Relaxed structures: YScO3

In YScO3, one Y atom in 6 was replaced by Ba or Hf. All runs used one cell of 30 atoms, in which the atoms and the lattice relaxed.

YScO3 (Imma), relaxed in r2SCAN+rVV10:
{"group": "Imma", "cell": {"a": 5.586, "b": 8.067, "c": 5.505}, "sites": [["O", "4e", 0, 0.25, 0.8656], ["O", "8g", 0.25, 0.0773, 0.25], ["Sc", "4a", 0, 0, 0], ["Y", "4e", 0, 0.25, 0.4665]]}

Ba substituting for Y in YScO3 (Imma), 1 in 6, spin-polarized, relaxed in r2SCAN:
30
Lattice="-5.651 0 0 0 -8.1391 0 -2.8255 -4.0695 8.3593" pbc="T T T"
Ba -2.826 -6.104 0.015
Y -2.826 -2.035 0.15
O -5.651 -6.104 0.773
O -4.219 -8.758 1.385
O -1.432 -8.758 1.385
O -4.219 -3.45 1.385
O -1.432 -3.45 1.385
O -2.826 -6.104 2.386
Y -5.651 -2.035 2.532
Sc -2.826 -8.258 2.862
Sc -2.826 -3.951 2.862
Y -5.651 -6.104 3.005
O -2.826 -2.035 3.573
O -4.239 -7.503 4.155
O -1.412 -7.503 4.155
O -4.239 -4.705 4.155
O -1.412 -4.705 4.155
O -5.651 -10.174 4.745
Y -2.826 -6.104 5.414
Sc -5.651 -8.161 5.558
Sc -5.651 -4.048 5.558
Y -2.826 -10.174 5.8
O -5.651 -6.104 6.307
O -7.143 -8.669 6.85
O -4.159 -8.669 6.85
O -7.143 -3.54 6.85
O -4.159 -3.54 6.85
O -2.826 -6.104 7.65
Sc -2.826 -8.125 8.319
Sc -2.826 -4.083 8.319

Ba substituting for Y in YScO3 (Imma), 1 in 6, spin-polarized, relaxed in PBEsol:
30
Lattice="-5.6189 0 0 0 -8.072 0 -2.8095 -4.036 8.3314" pbc="T T T"
Ba -2.809 -6.054 0.019
Y -2.809 -2.018 0.183
O -5.619 -6.054 0.77
O -4.199 -8.688 1.377
O -1.42 -8.688 1.377
O -4.199 -3.42 1.377
O -1.42 -3.42 1.377
O -2.809 -6.054 2.381
Y -5.619 -2.018 2.529
Sc -2.809 -8.141 2.839
Sc -2.809 -3.967 2.839
Y -5.619 -6.054 2.997
O -2.809 -2.018 3.541
O -7.012 -7.446 4.154
O -4.226 -7.446 4.154
O -7.012 -4.662 4.154
O -4.226 -4.662 4.154
O -5.619 -10.09 4.737
Y -2.809 -6.054 5.359
Sc -5.619 -8.094 5.549
Sc -5.619 -4.014 5.549
Y -2.809 -10.09 5.754
O -5.619 -6.054 6.313
O -7.108 -8.609 6.827
O -4.13 -8.609 6.827
O -7.108 -3.499 6.827
O -4.13 -3.499 6.827
O -2.809 -6.054 7.6
Sc -2.809 -8.064 8.29
Sc -2.809 -4.044 8.29

Ba substituting for Y in YScO3 (Imma), 1 in 6, spin-polarized, relaxed in r2SCAN+rVV10:
30
Lattice="-5.6319 0 0 0 -8.105 0 -2.8159 -4.0525 8.3488" pbc="T T T"
Ba -2.816 -6.079 0.018
Y -2.816 -2.026 0.143
O -5.632 -6.079 0.769
O -4.204 -8.719 1.383
O -1.428 -8.719 1.383
O -4.204 -3.439 1.383
O -1.428 -3.439 1.383
O -2.816 -6.079 2.385
Y -5.632 -2.026 2.534
Sc -2.816 -8.221 2.856
Sc -2.816 -3.937 2.856
Y -5.632 -6.079 2.998
O -2.816 -2.026 3.566
O -4.226 -7.474 4.149
O -1.406 -7.474 4.149
O -4.226 -4.683 4.149
O -1.406 -4.683 4.149
O -5.632 -10.131 4.744
Y -2.816 -6.079 5.412
Sc -5.632 -8.126 5.55
Sc -5.632 -4.031 5.55
Y -2.816 -10.131 5.788
O -5.632 -6.079 6.293
O -7.118 -8.63 6.843
O -4.146 -8.63 6.843
O -7.118 -3.527 6.843
O -4.146 -3.527 6.843
O -2.816 -6.079 7.645
Sc -2.816 -8.094 8.311
Sc -2.816 -4.064 8.311

Hf substituting for Y in YScO3 (Imma), 1 in 6, relaxed in r2SCAN:
30
Lattice="-5.6269 0 0 0 -8.1019 0 -2.8135 -4.0509 8.2151" pbc="T T T"
Sc -5.627 -8.098 0.034
Sc -5.627 -4.055 0.034
Y -2.813 -2.025 0.191
O -5.627 -6.076 0.737
O -4.234 -8.761 1.385
O -1.393 -8.761 1.385
O -4.234 -3.392 1.385
O -1.393 -3.392 1.385
O -2.813 -6.076 1.72
Y -5.627 -2.025 2.575
Sc -2.813 -8.123 2.711
Sc -2.813 -4.03 2.711
Y -5.627 -6.076 2.906
O -2.813 -2.025 3.491
O -4.225 -7.463 4.073
O -1.402 -7.463 4.073
O -4.225 -4.69 4.073
O -1.402 -4.69 4.073
O -5.627 -10.127 4.79
Y -2.813 -6.076 5.285
Sc -5.627 -8.081 5.467
Sc -5.627 -4.072 5.467
Y -2.813 -10.127 5.672
O -5.627 -6.076 6.203
O -6.947 -11.47 6.955
O -4.307 -11.47 6.955
O -6.947 -8.784 6.955
O -4.307 -8.784 6.955
O -2.813 -6.076 7.455
Hf -5.627 -10.127 7.912

Hf substituting for Y in YScO3 (Imma), 1 in 6, relaxed in PBEsol:
30
Lattice="-5.5911 0 0 0 -8.0566 0 -2.7956 -4.0283 8.1821" pbc="T T T"
Sc -5.591 -8.056 0.032
Sc -5.591 -4.029 0.032
Y -2.796 -2.014 0.192
O -5.591 -6.042 0.73
O -4.208 -8.716 1.379
O -1.384 -8.716 1.379
O -4.208 -3.369 1.379
O -1.384 -3.369 1.379
O -2.796 -6.042 1.727
Y -5.591 -2.014 2.563
Sc -2.796 -8.077 2.702
Sc -2.796 -4.008 2.702
Y -5.591 -6.042 2.895
O -2.796 -2.014 3.479
O -4.198 -7.417 4.056
O -1.393 -7.417 4.056
O -4.198 -4.668 4.056
O -1.393 -4.668 4.056
O -5.591 -10.071 4.77
Y -2.796 -6.042 5.261
Sc -5.591 -8.036 5.444
Sc -5.591 -4.049 5.444
Y -2.796 -10.071 5.654
O -5.591 -6.042 6.178
O -6.906 -11.405 6.923
O -4.276 -11.405 6.923
O -6.906 -8.736 6.923
O -4.276 -8.736 6.923
O -2.796 -6.042 7.425
Hf -5.591 -10.071 7.888

Hf substituting for Y in YScO3 (Imma), 1 in 6, relaxed in r2SCAN+rVV10:
30
Lattice="-5.6051 0 0 0 -8.0641 0 -2.8025 -4.032 8.212" pbc="T T T"
Sc -5.605 -8.06 0.033
Sc -5.605 -4.036 0.033
Y -2.803 -2.016 0.188
O -5.605 -6.048 0.73
O -4.218 -8.717 1.385
O -1.387 -8.717 1.385
O -4.218 -3.379 1.385
O -1.387 -3.379 1.385
O -2.803 -6.048 1.727
Y -5.605 -2.016 2.579
Sc -2.803 -8.082 2.711
Sc -2.803 -4.014 2.711
Y -5.605 -6.048 2.899
O -2.803 -2.016 3.484
O -4.209 -7.431 4.071
O -1.396 -7.431 4.071
O -4.209 -4.666 4.071
O -1.396 -4.666 4.071
O -5.605 -10.08 4.793
Y -2.803 -6.048 5.288
Sc -5.605 -8.043 5.465
Sc -5.605 -4.053 5.465
Y -2.803 -10.08 5.664
O -5.605 -6.048 6.198
O -6.921 -11.419 6.952
O -4.289 -11.419 6.952
O -6.921 -8.741 6.952
O -4.289 -8.741 6.952
O -2.803 -6.048 7.456
Hf -5.605 -10.08 7.914
